Al3B5P8 (P3m1)

This crystal was built from Al3B5N8 (P3m1; itself made from BN by substitution) by replacing N by P.

Method
The geometry is from PBE+D3(BJ) (420 eV cutoff) under symmetry constraints.

Computing times, on virtual CPUs of a shared Intel Xeon (Granite Rapids) server
Method | k-points | One run
PBE+D3(BJ) | 11×11×1 | 48 s on 1 CPU
r2SCAN | 11×11×1 | 2 min on 1 CPU
One run is the wall time to compute the 16-atom cell from scratch, at fixed geometry with those k-points, plus any analysis of its bands, orbitals and charges, which differs between methods.

An atom moved by 1.1 Å as the cell relaxed, so its bonds may not be those that it was built with. The cell's proportions changed by 22% as it relaxed. A machine-learned potential finds that this structure, once disturbed, distorts and gains at least 227 meV per atom. The density of states is a broadened average over interpolated bands, and can be 20% or more from the value at the Fermi level itself. The formation energy's elemental references include orthorhombic P.

Structure
data_Al3B5P8
_symmetry_space_group_name_H-M 'P3m1'
_symmetry_Int_Tables_number 156
_cell_length_a 3.246
_cell_length_b 3.246
_cell_length_c 27.02
_cell_angle_alpha 90
_cell_angle_beta 90
_cell_angle_gamma 120
loop_
_atom_site_label
_atom_site_fract_x
_atom_site_fract_y
_atom_site_fract_z
B1 0 0 0.0713
B2 0 0 0.4467
B3 0 0 0.3217
B4 0 0 0.5767
B5 0 0 0.9407
P1 0.6667 0.3333 0.06
P2 0.3333 0.6667 0.2048
P3 0.6667 0.3333 0.3206
P4 0.3333 0.6667 0.4481
P5 0.6667 0.3333 0.5646
P6 0.3333 0.6667 0.7055
P7 0.6667 0.3333 0.8238
P8 0.3333 0.6667 0.9409
Al1 0 0 0.1521
Al2 0 0 0.6545
Al3 0 0 0.7682

Stability
In PBE+D3(BJ) it is unstable against its elements.

Properties
Property | PBE+D3(BJ)
Formation energy (eV/atom) | 0.033
Volume per atom (Å³) | 15.41
Density of states within 0.4 eV of E_F (states/eV per atom) | 0.21

It has no band gap in PBE+D3(BJ), and the states at the Fermi level are mainly P p.